Trigonal SnAsF from first principles

The starting structure is that of SnS2 (P-3m1), with S replaced by equal parts of As and F in one ordered arrangement.

Method
Structure relaxed by PBE+D3(BJ) in the program VASP. Also run on that structure: r2SCAN+rVV10 (VASP).

Computing times, on virtual CPUs of a shared server
Method | k-points | One run
PBE+D3(BJ) (VASP) | 11×11×8 | 2.4 min on 1 CPU
r2SCAN+rVV10 (VASP) | 11×11×8 | 10 min on 1 CPU
One run is the wall time to compute the 3-atom cell from scratch, at fixed geometry with those k-points, plus any analysis of its bands, orbitals and charges, which differs between methods.

A machine-learned potential finds that this structure, once disturbed, distorts and gains at least 241 meV per atom.

Properties
Property | Method and value
Band gap (eV) | PBE+D3(BJ) gives 0.00, r2SCAN+rVV10 gives 0.13
Formation energy (eV/atom) | PBE+D3(BJ) gives −0.681
Volume per atom (Å³) | PBE+D3(BJ) gives 21.40

It has no band gap in PBE+D3(BJ).

Structure
The crystal is trigonal (P3m1). Its primitive cell in JSON:
{"lattice_angstrom": [[3.9787, 0.0, 0.0], [-1.9894, 3.4457, 0.0], [0.0, 0.0, 4.6837]], "species": ["F", "As", "Sn"], "fractional": [[0.6667, 0.3333, 0.7342], [0.3333, 0.6667, 0.2623], [0.0, 0.0, 0.0035]]}

Sn has 3 As at 2.60 and 3 F at 2.62 Å.